Relaxed structures: YVO4

In YVO4, one O atom in 24 was replaced by H, As or Br. All runs used one cell of 36 atoms, in which the atoms and the lattice relaxed.

YVO4 (I41/amd), relaxed in PBEsol (Quantum ESPRESSO):
{"group": "I4_1/amd", "origin": 2, "cell": {"a": 7.111, "c": 6.242}, "sites": [["O", "16h", 0, 0.0653, 0.2], ["V", "4b", 0, 0.25, 0.375], ["Y", "4a", 0, 0.25, 0.875]]}

H substituting for O in YVO4 (I41/amd), 1 in 24, spin-polarized, relaxed in PBEsol (Quantum ESPRESSO):
36
Lattice="-7.1141 0 0 0 -7.0952 0.0292 3.5571 -3.5862 9.3947" pbc="T T T"
V -3.557 -3.581 0.072
O -4.863 -7.107 0.483
O -2.251 -7.107 0.483
O -4.895 -3.588 1.116
O -2.22 -3.588 1.116
V -3.557 -7.105 1.591
Y 0 -3.524 1.587
O 0 -1.288 2.017
O 0 -5.76 2.056
O -3.557 -1.331 2.649
O -3.557 -5.801 2.693
V 0 -7.076 3.144
Y -3.557 -3.567 3.168
O -1.314 -3.484 3.634
O 1.314 -3.484 3.634
O -1.317 -7.096 4.233
O 1.317 -7.096 4.233
Y -3.557 -7.13 4.721
V 0 -3.493 4.726
O -3.557 -4.889 5.188
O -3.557 -2.266 5.177
O 0 -4.858 5.755
O 0 -9.335 5.934
Y 0 -7.073 6.243
V -3.557 -3.574 6.279
O -2.24 -7.155 6.75
O 2.24 -7.155 6.75
O -2.239 -3.577 7.369
O 2.239 -3.577 7.369
V -3.557 -7.139 7.843
Y 0 -3.731 7.839
O 0 -5.908 8.199
H 0 -8.433 8.301
O -3.557 -8.444 8.945
O -3.557 -5.817 8.927
Y 3.557 -10.674 9.422

As substituting for O in YVO4 (I41/amd), 1 in 24, spin-polarized, relaxed in PBEsol (Quantum ESPRESSO):
36
Lattice="-7.1088 0 0 0 -7.2844 -0.0214 3.5544 -3.6138 9.4398" pbc="T T T"
V -3.554 -3.17 0.176
O -4.897 -0.24 0.511
O -2.212 -0.24 0.511
O -4.903 -3.26 1.211
O -2.206 -3.26 1.211
V -3.554 -7.266 1.539
Y 0 -3.609 1.56
O 0 -5.943 2
O 0 -1.318 2.048
O -3.554 -5.915 2.642
O -3.554 -1.239 2.742
V 0 -7.268 3.091
Y -3.554 -3.582 3.184
O -1.314 -3.633 3.58
O 1.314 -3.633 3.58
O -1.307 -7.286 4.206
O 1.307 -7.286 4.206
Y -3.554 -7.245 4.673
V 0 -3.633 4.66
O -3.554 -4.945 5.185
O -3.554 -2.299 5.197
O 0 -5.026 5.657
O 0 -2.352 5.797
Y 0 -7.309 6.203
V -3.554 -3.627 6.277
O -2.243 -7.303 6.735
O 2.243 -7.303 6.735
O -2.243 -3.634 7.38
O 2.243 -3.634 7.38
Y 0 -3.921 7.66
V -3.554 -7.288 7.84
O 0 -5.968 8.077
As 0 -8.843 8.85
O -3.554 -5.946 8.906
O -3.554 -8.594 8.963
Y -3.554 -3.654 9.43

Br substituting for O in YVO4 (I41/amd), 1 in 24, spin-polarized, relaxed in PBEsol (Quantum ESPRESSO):
36
Lattice="-7.0787 0 0 0 -7.2589 0.0279 3.5393 -3.6664 9.5002" pbc="T T T"
V -3.539 -2.914 0.278
O -4.847 -0.304 0.482
O -2.232 -0.304 0.482
O -4.866 -3.323 1.318
O -2.213 -3.323 1.318
V -3.539 -7.309 1.609
Y 0 -3.62 1.603
O 0 -5.946 2.015
O 0 -1.33 2.053
O -3.539 -5.924 2.62
O -3.539 -1.292 2.755
V 0 -7.253 3.128
Y -3.539 -3.647 3.211
O -1.307 -3.652 3.661
O 1.307 -3.652 3.661
O -1.308 -7.266 4.248
O 1.308 -7.266 4.248
V 0 -3.639 4.738
Y -3.539 -7.287 4.772
O -3.539 -5 5.228
O -3.539 -2.346 5.245
O 0 -5.021 5.758
O 0 -2.352 5.876
Y 0 -7.282 6.22
V -3.539 -3.68 6.319
O -2.233 -7.328 6.794
O 2.233 -7.328 6.794
O -2.234 -3.692 7.43
O 2.234 -3.692 7.43
Y 0 -3.908 7.769
V -3.539 -7.33 7.914
O 0 -5.987 8.142
Br 0 -8.707 8.807
O -3.539 -8.639 9.027
O -3.539 -5.996 8.989
Y -3.539 -3.707 9.47
